Computed properties of SrSnO2 (P4mm)

SrSnO2 was built from PbSnO2 (P4mm; itself made from PbO by substitution) by replacing Pb by Sr.

Method
Structure relaxed by rev-vdW-DF2 in the program VASP. Also run on that structure: the hybrid HSE06@PBE (GPAW) and r2SCAN+rVV10 (VASP).

Computing times, on virtual CPUs of a shared server
Method | k-points | One run
rev-vdW-DF2 (VASP) | 8×8×6 | not given
r2SCAN+rVV10 (VASP) | 8×8×6 | not given
HSE06@PBE (GPAW) | 4×4×3 | 59 s on 2 CPUs
One run is the wall time to compute the 4-atom cell from scratch, at fixed geometry with those k-points, plus any analysis of its bands, orbitals and charges, which differs between methods.

The cell's proportions changed by 35% as it relaxed. In rev-vdW-DF2, the conduction edge lies off the points of symmetry and was only roughly located, which at times puts the electron mass 10% or more off.

Structure
Tetragonal, P4mm (No. 99), with a = 4.189 Å, c = 3.860 Å
O 2c (0, 1/2, 0.960)
Sn 1a (0, 0, 0.769)
Sr 1b (1/2, 1/2, 0.311)

Sr has 4 O at 2.49 Å; Sn has 4 O at 2.22 Å.

Stability
At 0 K, rev-vdW-DF2 finds it unstable against strain.

Properties
Property | Method and value
Band gap (eV) | rev-vdW-DF2 gives 1.09, HSE06@PBE gives 1.52, r2SCAN+rVV10 gives 1.26
Formation energy (eV/atom) | rev-vdW-DF2 gives −2.125
Volume per atom (Å³) | rev-vdW-DF2 gives 16.94
Harmonic-mean electron mass (m_e) | rev-vdW-DF2 gives 0.384, r2SCAN+rVV10 gives 0.497
Highest TO phonon at Γ (cm⁻¹) | rev-vdW-DF2 gives 363

In rev-vdW-DF2 the gap is indirect; the valence edge is mainly O p, Sn p and Sn s; the conduction edge is mainly Sn p and O p.